Relaxed structures: ScAlN2

One point defect at a time was put into ScAlN2: N vacancy (next to 4 Al and 2 Sc); Sc vacancy. The perfect cell has 32 atoms. Its lattice was held, and the atoms relaxed.

A neutral N vacancy (next to 4 Al and 2 Sc) in ScAlN2 (C2/m), 32-atom cell, relaxed in PBEsol (VASP):
{"group": "P-1", "cell": {"a": 6.764, "b": 6.818, "c": 7.992, "alpha": 90.28, "beta": 114.78, "gamma": 107.63}, "sites": [["Al", "2i", 0.1827, 0.6628, 0.2779], ["Al", "2i", 0.1959, 0.1645, 0.7947], ["Al", "2i", 0.3122, 0.588, 0.9701], ["Al", "2i", 0.327, 0.0972, 0.4675], ["N", "1c", 0, 0.5, 0], ["N", "2i", 0.1206, 0.4337, 0.7019], ["N", "2i", 0.1206, 0.9306, 0.2034], ["N", "2i", 0.2474, 0.8828, 0.8698], ["N", "2i", 0.2516, 0.364, 0.3799], ["N", "2i", 0.3732, 0.8193, 0.5461], ["N", "2i", 0.3804, 0.3192, 0.049], ["N", "2i", 0.4899, 0.7449, 0.2451], ["Sc", "2i", 0.062, 0.7215, 0.5904], ["Sc", "2i", 0.063, 0.2191, 0.094], ["Sc", "2i", 0.4369, 0.5279, 0.659], ["Sc", "2i", 0.4383, 0.0285, 0.1587]]}

A neutral Sc vacancy in ScAlN2 (C2/m), 32-atom cell, spin-polarized, relaxed in PBEsol (VASP):
31
Lattice="-5.0172 -4.5364 -0.0222 -4.1279 1.5121 -5.212 5.9065 -1.5121 -5.1675" pbc="T T T"
N -3.205 -4.53 -10.348
Sc 0.424 -1.585 -9.688
N -1.097 -2.959 -8.931
Al -2.212 -4.542 -8.46
Al -2.319 -1.467 -8.42
N -3.722 -3.008 -7.783
N 1.315 -1.557 -7.777
Al -0.032 -3.077 -7.206
Al -0.041 0.039 -7.117
N -6.371 -3.014 -6.74
N -1.312 -4.54 -6.609
N -1.328 -1.492 -6.59
Sc -2.819 -3.018 -5.86
Sc 2.289 -1.543 -5.885
Sc -2.674 0.06 -5.847
N -4.077 -1.446 -5.252
N 0.891 -3.031 -5.179
N 0.935 -0.06 -5.225
Sc -0.491 -4.536 -4.513
Sc -0.494 -1.441 -4.523
N -1.935 -3.021 -3.826
N 3.109 -1.516 -3.797
N -1.981 -0.068 -3.751
Al -3.278 -4.486 -3.309
Al -3.275 -1.587 -3.295
N -4.561 -3.031 -2.574
N 0.442 -1.499 -2.596
Al -0.916 0.039 -2.061
Al -0.926 -3.041 -1.914
N -2.198 -1.541 -1.385
Sc -3.565 -3.062 -0.62
